Relaxed structures: SmCr2Si2

In SmCr2Si2, every Sm atom was replaced by Sc or La. Each began in the structure of SmCr2Si2, and the atoms and the lattice relaxed within its symmetry.

SmCr2Si2 (I4/mmm), spin-polarized, unstable to distortion according to a learned potential, relaxed in PBEsol (VASP):
{"group": "I4/mmm", "cell": {"a": 3.794, "c": 10.888}, "sites": [["Cr", "4d", 0, 0.5, 0.25], ["Si", "4e", 0, 0, 0.3843], ["Sm", "2a", 0, 0, 0]]}

ScCr2Si2 (I4/mmm), held on the lattice of SmCr2Si2, spin-polarized, relaxed in PBEsol (VASP):
{"group": "I4/mmm", "cell": {"a": 3.794, "c": 10.888}, "sites": [["Cr", "4d", 0, 0.5, 0.25], ["Sc", "2a", 0, 0, 0], ["Si", "4e", 0, 0, 0.3877]]}
